Relaxed structures: VWSn

In VWSn, one V atom in 10 was replaced by Ti or Ta. All runs used one cell of 30 atoms, in which the atoms and the lattice relaxed.

VWSn (I4/mmm), relaxed in r2SCAN:
{"group": "I4/mmm", "cell": {"a": 3.182, "c": 21.253}, "sites": [["Sn", "4e", 0, 0, 0.432], ["V", "4e", 0, 0, 0.1476], ["W", "4e", 0, 0, 0.2875]]}

VWSn (I4/mmm), relaxed in r2SCAN+D3(BJ)-ATM:
{"group": "I4/mmm", "cell": {"a": 3.173, "c": 21.161}, "sites": [["Sn", "4e", 0, 0, 0.4321], ["V", "4e", 0, 0, 0.1473], ["W", "4e", 0, 0, 0.2876]]}

Ti substituting for V in VWSn (I4/mmm), 1 in 10, relaxed in r2SCAN:
{"group": "I4", "cell": {"a": 7.145, "c": 21.212}, "sites": [["Sn", "2a", 0, 0, 0.2313], ["Sn", "2a", 0, 0, 0.368], ["Sn", "8c", 0.1003, 0.3005, 0.7314], ["Sn", "8c", 0.1013, 0.309, 0.8677], ["Ti", "2a", 0, 0, 0.943], ["V", "2a", 0, 0, 0.6535], ["V", "8c", 0.0999, 0.3003, 0.1528], ["V", "8c", 0.1031, 0.2986, 0.4483], ["W", "2a", 0, 0, 0.0863], ["W", "2a", 0, 0, 0.5131], ["W", "8c", 0.0996, 0.3, 0.5879], ["W", "8c", 0.1008, 0.3029, 0.0131]]}

Ti substituting for V in VWSn (I4/mmm), 1 in 10, relaxed in PBEsol:
{"group": "I4", "cell": {"a": 7.072, "c": 21.263}, "sites": [["Sn", "2a", 0, 0, 0.232], ["Sn", "2a", 0, 0, 0.3675], ["Sn", "8c", 0.1004, 0.3005, 0.732], ["Sn", "8c", 0.1015, 0.3079, 0.8669], ["Ti", "2a", 0, 0, 0.9437], ["V", "2a", 0, 0, 0.653], ["V", "8c", 0.0998, 0.3002, 0.1525], ["V", "8c", 0.103, 0.2988, 0.4485], ["W", "2a", 0, 0, 0.0862], ["W", "2a", 0, 0, 0.5132], ["W", "8c", 0.0997, 0.3001, 0.5877], ["W", "8c", 0.1008, 0.3028, 0.0134]]}

Ti substituting for V in VWSn (I4/mmm), 1 in 10, relaxed in r2SCAN+D3(BJ)-ATM:
{"group": "I4", "cell": {"a": 7.123, "c": 21.138}, "sites": [["Sn", "2a", 0, 0, 0.2316], ["Sn", "2a", 0, 0, 0.3679], ["Sn", "8c", 0.1004, 0.3004, 0.7316], ["Sn", "8c", 0.1013, 0.3087, 0.8674], ["Ti", "2a", 0, 0, 0.943], ["V", "2a", 0, 0, 0.6537], ["V", "8c", 0.0999, 0.3003, 0.1531], ["V", "8c", 0.1031, 0.2987, 0.4479], ["W", "2a", 0, 0, 0.0864], ["W", "2a", 0, 0, 0.513], ["W", "8c", 0.0996, 0.3, 0.588], ["W", "8c", 0.1008, 0.3029, 0.013]]}

Ti substituting for V in VWSn (I4/mmm), 1 in 10, relaxed in HSE06:
{"group": "I4", "cell": {"a": 7.142, "c": 21.004}, "sites": [["Sn", "2a", 0, 0, 0.2308], ["Sn", "2a", 0, 0, 0.3684], ["Sn", "8c", 0.0999, 0.3006, 0.7311], ["Sn", "8c", 0.1008, 0.3092, 0.8681], ["Ti", "2a", 0, 0, 0.9429], ["V", "2a", 0, 0, 0.6542], ["V", "8c", 0.0999, 0.3002, 0.1533], ["V", "8c", 0.1026, 0.2987, 0.4477], ["W", "2a", 0, 0, 0.087], ["W", "2a", 0, 0, 0.5123], ["W", "8c", 0.0991, 0.3, 0.5886], ["W", "8c", 0.101, 0.3036, 0.0124]]}

Ta substituting for V in VWSn (I4/mmm), 1 in 10, relaxed in r2SCAN:
{"group": "I4", "cell": {"a": 7.136, "c": 21.369}, "sites": [["Sn", "2a", 0, 0, 0.2318], ["Sn", "2a", 0, 0, 0.3681], ["Sn", "8c", 0.1003, 0.3007, 0.7314], ["Sn", "8c", 0.1028, 0.3112, 0.8665], ["Ta", "2a", 0, 0, 0.9433], ["V", "2a", 0, 0, 0.6531], ["V", "8c", 0.0998, 0.2997, 0.1523], ["V", "8c", 0.1025, 0.2986, 0.4489], ["W", "2a", 0, 0, 0.0871], ["W", "2a", 0, 0, 0.5135], ["W", "8c", 0.1001, 0.2997, 0.588], ["W", "8c", 0.1012, 0.304, 0.0136]]}

Ta substituting for V in VWSn (I4/mmm), 1 in 10, relaxed in PBEsol:
{"group": "I4", "cell": {"a": 7.076, "c": 21.339}, "sites": [["Sn", "2a", 0, 0, 0.6321], ["Sn", "2a", 0, 0, 0.7678], ["Sn", "8c", 0.1004, 0.3006, 0.1317], ["Sn", "8c", 0.1031, 0.3106, 0.266], ["Ta", "2a", 0, 0, 0.3435], ["V", "2a", 0, 0, 0.0529], ["V", "8c", 0.0999, 0.2998, 0.5524], ["V", "8c", 0.1024, 0.2988, 0.8488], ["W", "2a", 0, 0, 0.4871], ["W", "2a", 0, 0, 0.9137], ["W", "8c", 0.1002, 0.2998, 0.9879], ["W", "8c", 0.1012, 0.3041, 0.4139]]}

Ta substituting for V in VWSn (I4/mmm), 1 in 10, relaxed in r2SCAN+D3(BJ)-ATM:
{"group": "I4", "cell": {"a": 7.116, "c": 21.28}, "sites": [["Sn", "2a", 0, 0, 0.2319], ["Sn", "2a", 0, 0, 0.3679], ["Sn", "8c", 0.1004, 0.3006, 0.7316], ["Sn", "8c", 0.1029, 0.3112, 0.8664], ["Ta", "2a", 0, 0, 0.943], ["V", "2a", 0, 0, 0.6534], ["V", "8c", 0.0998, 0.2998, 0.1527], ["V", "8c", 0.1026, 0.2985, 0.4485], ["W", "2a", 0, 0, 0.0873], ["W", "2a", 0, 0, 0.5134], ["W", "8c", 0.1002, 0.2997, 0.5881], ["W", "8c", 0.1012, 0.304, 0.0135]]}

Ta substituting for V in VWSn (I4/mmm), 1 in 10, relaxed in HSE06:
{"group": "I4", "cell": {"a": 7.109, "c": 21.325}, "sites": [["Sn", "2a", 0, 0, 0.2317], ["Sn", "2a", 0, 0, 0.3678], ["Sn", "8c", 0.1, 0.3012, 0.7316], ["Sn", "8c", 0.1026, 0.3122, 0.8664], ["Ta", "2a", 0, 0, 0.9433], ["V", "2a", 0, 0, 0.653], ["V", "8c", 0.0999, 0.2995, 0.1518], ["V", "8c", 0.1029, 0.2981, 0.4494], ["W", "2a", 0, 0, 0.0873], ["W", "2a", 0, 0, 0.5132], ["W", "8c", 0.1, 0.2998, 0.5885], ["W", "8c", 0.1014, 0.3046, 0.0133]]}
